Relaxed structures: In2GaSe2S

Sheets with different numbers of layers were taken from layered In2GaSe2S, stacked as in the bulk. Each sheet stands free in vacuum, and its atoms and in-plane lattice relaxed.

In2GaSe2S (Cm), relaxed in PBE+D3(BJ) (VASP):
{"group": "Cm", "cell": {"a": 19.806, "b": 3.886, "c": 9.343, "beta": 116.51}, "sites": [["Ga", "2a", 0.1722, 0.5, 0.3265], ["Ga", "2a", 0.2392, 0.5, 0.1558], ["In", "2a", 0.0758, 0, 0.8062], ["In", "2a", 0.3337, 0, 0.6668], ["In", "2a", 0.4112, 0, 0.483], ["In", "2a", 0.4988, 0.5, 0.9917], ["S", "2a", 0.0552, 0.5, 0.6159], ["S", "2a", 0.2175, 0, 0.9872], ["Se", "2a", 0.0889, 0, 0.3029], ["Se", "2a", 0.2367, 0.5, 0.6226], ["Se", "2a", 0.3795, 0.5, 0.2714], ["Se", "2a", 0.4068, 0, 0.9815]]}

A sheet of In2GaSe2S (Cm), 1 layer, relaxed in PBE+D3(BJ) (VASP):
12
Lattice="10.3004 -0.0026 0 -0.7309 3.8136 0 0 0 18.4097" pbc="T T F"
Se 0.134 0.026 6.509
S 6.57 1.259 6.506
S 2.802 2.514 6.896
In 8.773 1.681 7.732
In 5.158 2.965 7.755
Ga 2.166 0.415 7.895
Ga 2.14 0.41 10.375
In 8.789 1.684 10.511
In 5.178 2.969 10.532
Se 2.786 2.511 11.557
Se 0.118 0.023 11.742
Se 6.607 1.266 11.956

A sheet of In2GaSe2S (Cm), 2 layers, relaxed in PBE+D3(BJ) (VASP):
24
Lattice="10.3074 -0.0027 0 -0.7315 3.8164 0 0 0 26.5769" pbc="T T F"
Se 0.146 0.028 6.505
S 6.579 1.261 6.491
S 2.794 2.514 6.906
In 8.784 1.684 7.715
In 5.16 2.967 7.733
Ga 2.166 0.415 7.912
Ga 2.142 0.411 10.398
In 8.809 1.688 10.492
In 5.176 2.97 10.504
Se 2.798 2.515 11.572
Se 0.107 0.021 11.747
Se 6.62 1.269 11.905
S 2.137 0.41 14.683
Se 5.232 2.981 14.723
S 8.662 1.66 15.044
In 4.314 0.827 15.945
In 0.708 2.114 15.909
Ga 7.297 3.377 16.052
Ga 7.276 3.373 18.534
In 4.342 0.832 18.715
In 0.736 2.119 18.689
Se 8.65 1.658 19.715
Se 5.261 2.987 19.919
Se 2.146 0.411 20.133
